Orthorhombic Cu4Si from first principles

This crystal was built from Pd4Si (Cmmm) by replacing Pd by Cu.

Method
We optimised the atoms and lattice with plane-wave r2SCAN in our DFT code, keeping the symmetry. For comparison we relaxed it with the hybrid HSE06 (our DFT code).

Computing times, on virtual CPUs of a shared AMD EPYC server
Method | k-points | One run
r2SCAN (our DFT code) | 11×11×10 | 68 s on 1 CPU
r2SCAN+SOC (our DFT code) | 11×11×10 | 1.7 min on 6 CPUs
HSE06 (our DFT code) | 9×9×8 | 38 s on 6 CPUs
One run is the wall time to compute the 5-atom cell from scratch, at fixed geometry with those k-points, plus any analysis of its bands, orbitals and charges, which differs between methods.

The plasma energy is the unscreened one, from the bands' slopes on the Fermi surface, which was sampled on a fine grid of its own, and not on the k-mesh. It is not the plasmon's energy, which is shifted by transitions between bands. Among metals that have been measured, Drude fits to optical data mostly come within 10% of such values for simple and noble metals. They are up to about 40% lower for transition metals and their compounds, and lower still for strongly correlated ones. The mean over directions is a root mean square. The product ρλ of resistivity and mean free path follows from the Fermi surface alone, which was sampled on a fine grid of its own, and not on the k-mesh. It assumes one mean free path λ for all electrons, and gives neither ρ nor λ by itself. The smaller it is, the less resistivity a thin film's or wire's surfaces add. As a guide to real films it is rough: among metals that have been measured, fits to resistivity against thickness match it for some, and are larger for most, at times tenfold. The mean over directions is a harmonic one. HSE06 tends to make a metal's bands too wide and its moments too large, so a GGA is often nearer to measurement.

Properties
Formation energy (eV/atom): r2SCAN gives 0.051, HSE06 gives 0.061
Volume per atom (Å³): r2SCAN gives 12.83, HSE06 gives 13.35
Drude plasma energy (mean over directions), in eV: r2SCAN gives 7.66
Resistivity times mean free path, ρλ (mean over directions), in 10⁻¹⁶ Ω m²: r2SCAN gives 8.02

It has no band gap in r2SCAN. It has none in HSE06 either.

Stability
At 0 K, PBEsol in the program VASP finds no imaginary vibration at the zone centre. In r2SCAN it is unstable against its elements.

Structure
The crystal is orthorhombic, Cmmm (No. 65), with a = 3.893 Å, b = 8.403 Å, c = 3.922 Å. Its sites are Si 2a (0, 0, 0); Cu 4i (0, 0.343, 0), 4j (0, 0.152, 1/2).